Computed properties of CuInSn (R-3m)

The starting structure is a calculated one from the Alexandria database (agm003061490).

Method
Our DFT code relaxed the cell in r2SCAN, with our DFT code's soft PAW datasets, plane waves to 500 eV, Gaussian smearing of 0.1 eV. A copy was also relaxed with PBEsol (our DFT code).

Computing times, on virtual CPUs of a shared AMD EPYC server
Method | k-points | One run
r2SCAN (our DFT code) | 10×10×10 | 78 s on 1 CPU
PBEsol (our DFT code) | 10×10×10 | 49 s on 1 CPU
r2SCAN+SOC (our DFT code) | 10×10×10 | 1.9 min on 2 CPUs
HSE03 (our DFT code) | 8×8×8 | 45 s on 8 CPUs
HSE06 (our DFT code) | 8×8×8 | 45 s on 8 CPUs
One run is the wall time to compute the 6-atom cell from scratch, at fixed geometry with those k-points, plus any analysis of its bands, orbitals and charges, which differs between methods.

The plasma energy is the unscreened one, from the bands' slopes on the Fermi surface, which was sampled on a fine grid of its own, and not on the k-mesh. It is not the plasmon's energy, which is shifted by transitions between bands. Among metals that have been measured, Drude fits to optical data mostly come within 10% of such values for simple and noble metals. They are up to about 40% lower for transition metals and their compounds, and lower still for strongly correlated ones. The mean over directions is a root mean square. The resistivity is only the part that phonons cause in a perfect, ordered crystal, by the Boltzmann equation with harmonic phonons and no thermal expansion. In tests, half of 74 compounds measured 1.1 to 2 times r2SCAN's value, or 1.2 to 2.1 times PBEsol's, in part from their defects. A quarter measured more, carbides often several times as much, and a few about a third less than was computed. The mean over directions is the inverse of the mean conductivity, and is near a polycrystal's value.

Structure
data_CuInSn
_symmetry_space_group_name_H-M 'R-3m'
_symmetry_Int_Tables_number 166
_cell_length_a 4.493
_cell_length_b 4.493
_cell_length_c 21.996
_cell_angle_alpha 90
_cell_angle_beta 90
_cell_angle_gamma 120
loop_
_atom_site_label
_atom_site_fract_x
_atom_site_fract_y
_atom_site_fract_z
Cu1 0 0 0.2482
In1 0 0 0.373
Sn1 0 0 0.1228

Stability
At 0 K, r2SCAN finds no imaginary vibration in a supercell of 384 atoms.

Properties
Property | Method and value
Formation energy (eV/atom) | r2SCAN gives −0.009, PBEsol gives −0.031
Volume per atom (Å³) | r2SCAN gives 21.37, PBEsol gives 21.01
Resistivity from phonons at 300 K (mean over directions), in μΩ cm | r2SCAN gives 8.44, PBEsol gives 8.11
Drude plasma energy (mean over directions), in eV | r2SCAN gives 7.33, PBEsol gives 7.42

It has no band gap in r2SCAN. It has none in HSE03 or HSE06 either. GAM in the program VASP disagrees on the volume per atom, giving 23.40 Å³.